Crystal record: Ta3Nb2Ru5 (P2/m)

The starting structure is that of TaRu (Pm-3m), with 2/5 of the Ta replaced by Nb in one ordered arrangement.

How was it computed?
The geometry is from PBE (Quantum ESPRESSO, 50 Ry cutoff) under symmetry constraints. Values from the machine-learned potential PET-OMat-S follow a separate relaxation.

Computing times, on virtual CPUs of a shared server
Method | k-points | One run
PBE (Quantum ESPRESSO) | 5×10×4 | 2.6 min on 16 CPUs
MS2 (VASP) | 5×10×4 | not given
PET-OMat-S | n/a | under 1 s on 1 CPU
One run is the wall time to compute the 10-atom cell from scratch, at fixed geometry with those k-points, plus any analysis of its bands, orbitals and charges, which differs between methods.

A machine-learned potential finds that this structure, once disturbed, distorts and gains at least 9 meV per atom. The density of states is a broadened average over interpolated bands, and can be 20% or more from the value at the Fermi level itself. The k-mesh alone can make changes of about 3% in the density of states, so its trend here is hardly resolved.

What does the calculation predict?
Property | PBE | PET-OMat-S
Formation energy (eV/atom) | −0.332 | −0.309
Volume per atom (Å³) | 15.98 | 16.06
Bulk modulus (GPa) | n/a | 236
Density of states at E_F (states/eV per atom) | 0.61 | n/a

It has no band gap in PBE, and the states at the Fermi level are mainly Ru d and Nb d.

What is known of its stability?
At 0 K, PET-OMat-S finds it unstable, with imaginary vibration at the zone centre (down to 83i cm⁻¹).

Where are the atoms?
The crystal is monoclinic (P2/m). Its primitive cell in JSON:
{"lattice_angstrom": [[-0.7458, 0.0, -6.9356], [0.0, -3.0813, 0.0], [-7.4765, 0.0, -0.0011]], "species": ["Nb", "Nb", "Ru", "Ru", "Ru", "Ru", "Ru", "Ta", "Ta", "Ta"], "fractional": [[0.8262, 0.5, 0.0927], [0.1738, 0.5, 0.9073], [0.8776, 0.0, 0.7758], [0.1224, 0.0, 0.2242], [0.2923, 0.0, 0.5843], [0.5, 0.0, 0.0], [0.7077, 0.0, 0.4157], [0.0, 0.5, 0.5], [0.4299, 0.5, 0.2897], [0.5701, 0.5, 0.7103]]}